Tetragonal Pt5PbP from first principles

Pt5PbP was modelled from Pt5SnP (P4/mmm) by replacing Sn by Pb.

Structure relaxed by r2SCAN in our DFT code. Also run on that structure: the hybrid HSE06 (our DFT code). Relaxed separately: PBEsol (our DFT code) and the machine-learned potential MACE-MPA-0.

Computing times, on virtual CPUs of a shared AMD EPYC server
Method | k-points | One run
r2SCAN (our DFT code) | 9×9×5 | 49 s on 1 CPU
r2SCAN (GPAW) | 9×9×5 | not given
PBEsol (our DFT code) | 9×9×5 | 43 s on 1 CPU
r2SCAN+rVV10 (our DFT code) | 9×9×5 | 33 s on 1 CPU
HSE06 (our DFT code) | 7×7×4 | 87 s on 4 CPUs
HISS (our DFT code) | 7×7×4 | 73 s on 4 CPUs
MACE-MPA-0 | n/a | under 1 s on 1 CPU
One run is the wall time to compute the 7-atom cell from scratch, at fixed geometry with those k-points, plus any analysis of its bands, orbitals and charges, which differs between methods.

The formation energy's elemental references include orthorhombic P. HSE06 tends to make a metal's bands too wide and its moments too large, so a GGA is often nearer to measurement. The density of states is a broadened average over interpolated bands, and can be 20% or more from the value at the Fermi level itself.

The crystal is tetragonal (P4/mmm). Its primitive cell in POSCAR format:
Pt5PbP
1.0
3.9748 0 0
0 3.9748 0
0 0 7.2889
P Pb Pt
1 1 5
Direct
0 0 0.5
0.5 0.5 0
0 0 0
0 0.5 0.3076
0 0.5 0.6924
0.5 0 0.3076
0.5 0 0.6924

Formation energy (eV/atom): r2SCAN gives −0.270, PBEsol gives −0.247, MACE-MPA-0 gives −0.272
Volume per atom (Å³): r2SCAN gives 16.45, PBEsol gives 16.16, MACE-MPA-0 gives 16.74
Bulk modulus (GPa): MACE-MPA-0 gives 189
Density of states at E_F (states/eV per atom): r2SCAN gives 0.33, HSE06 gives 0.25, PBEsol gives 0.35
Shear modulus (GPa): MACE-MPA-0 gives 40
Debye temperature from elasticity (K): MACE-MPA-0 gives 202
Highest phonon at Γ (cm⁻¹): PBEsol gives 347, MACE-MPA-0 gives 324

It has no band gap in r2SCAN. It has none in HSE06 or HISS either. Local-orbital PBEsol in the program CP2K disagrees on the shear modulus, giving 24 GPa.

At 0 K, GAM in the program VASP finds no imaginary vibration at the zone centre.